Relaxed structures: TiW

Biaxial strain was applied to TiW in the (010) plane. Positive strain is tensile. Indices refer to the conventional cell of the ordered crystal (Cmmm). On the cubic axes of the simpler crystal in which Ti and W aren't told apart, (010) is of the type {110}. The atoms and the rest of the lattice relaxed, so that the only stress is the imposed one.

TiW (Cmmm), +1% biaxial strain in the (010) plane, relaxed in PBE:
{"group": "Cmmm", "cell": {"a": 3.205, "b": 4.502, "c": 4.53}, "sites": [["Ti", "2a", 0, 0, 0], ["W", "2c", 0, 0.5, 0.5]]}

TiW (Cmmm), +2% biaxial strain in the (010) plane, relaxed in PBE:
{"group": "Cmmm", "cell": {"a": 3.236, "b": 4.458, "c": 4.575}, "sites": [["Ti", "2a", 0, 0, 0], ["W", "2c", 0, 0.5, 0.5]]}

TiW (Cmmm), +3% biaxial strain in the (010) plane, relaxed in PBE:
{"group": "Cmmm", "cell": {"a": 3.268, "b": 4.415, "c": 4.619}, "sites": [["Ti", "2a", 0, 0, 0], ["W", "2c", 0, 0.5, 0.5]]}

TiW (Cmmm), +3% biaxial strain in the (010) plane, other dimensions held, relaxed in PBE:
{"group": "Cmmm", "cell": {"a": 3.268, "b": 4.55, "c": 4.619}, "sites": [["Ti", "2a", 0, 0, 0], ["W", "2c", 0, 0.5, 0.5]]}
